Relaxed structures: Li4NH

In Li4NH, every N atom was replaced by P or As. Each began in the structure of Li4NH, and the atoms and the lattice relaxed within its symmetry.

Li4NH (I41/a), relaxed in PBE (VASP):
{"group": "I4_1/a", "origin": 2, "cell": {"a": 4.843, "c": 9.886}, "sites": [["H", "4b", 0, 0.25, 0.625], ["Li", "16f", 0.1896, 0.0436, 0.284], ["N", "4a", 0, 0.25, 0.125]]}

Li4NH (I41/a), relaxed in PBE+D3(BJ) (GPAW):
{"group": "I4_1/a", "origin": 2, "cell": {"a": 4.735, "c": 9.773}, "sites": [["H", "4b", 0, 0.25, 0.625], ["Li", "16f", 0.1883, 0.0392, 0.2833], ["N", "4a", 0, 0.25, 0.125]]}

Li4NH (I41/a), relaxed in WC (SIESTA):
{"group": "I4_1/a", "origin": 2, "cell": {"a": 4.86, "c": 9.977}, "sites": [["H", "4b", 0, 0.25, 0.625], ["Li", "16f", 0.1868, 0.0423, 0.2859], ["N", "4a", 0, 0.25, 0.125]]}

Li4PH (I41/a), relaxed in PBE (VASP):
{"group": "I4_1/a", "origin": 2, "cell": {"a": 5.306, "c": 12.116}, "sites": [["H", "4b", 0, 0.25, 0.625], ["Li", "16f", 0.1355, 0.028, 0.2974], ["P", "4a", 0, 0.25, 0.125]]}

Li4PH (I41/a), relaxed in PBE+D3(BJ) (GPAW):
{"group": "I4_1/a", "origin": 2, "cell": {"a": 5.165, "c": 11.986}, "sites": [["H", "4b", 0, 0.25, 0.625], ["Li", "16f", 0.1305, 0.0251, 0.2975], ["P", "4a", 0, 0.25, 0.125]]}

Li4AsH (I41/a), relaxed in PBE (VASP):
{"group": "I4_1/a", "origin": 2, "cell": {"a": 5.373, "c": 12.57}, "sites": [["As", "4a", 0, 0.25, 0.125], ["H", "4b", 0, 0.25, 0.625], ["Li", "16f", 0.1237, 0.024, 0.2996]]}

Li4AsH (I41/a), relaxed in PBE+D3(BJ) (GPAW):
{"group": "I4_1/a", "origin": 2, "cell": {"a": 5.224, "c": 12.429}, "sites": [["As", "4a", 0, 0.25, 0.125], ["H", "4b", 0, 0.25, 0.625], ["Li", "16f", 0.1185, 0.0216, 0.2994]]}

Li4AsH (I41/a), relaxed in WC (SIESTA):
{"group": "I4_1/a", "origin": 2, "cell": {"a": 5.346, "c": 12.596}, "sites": [["As", "4a", 0, 0.25, 0.125], ["H", "4b", 0, 0.25, 0.625], ["Li", "16f", 0.1215, 0.0214, 0.2994]]}
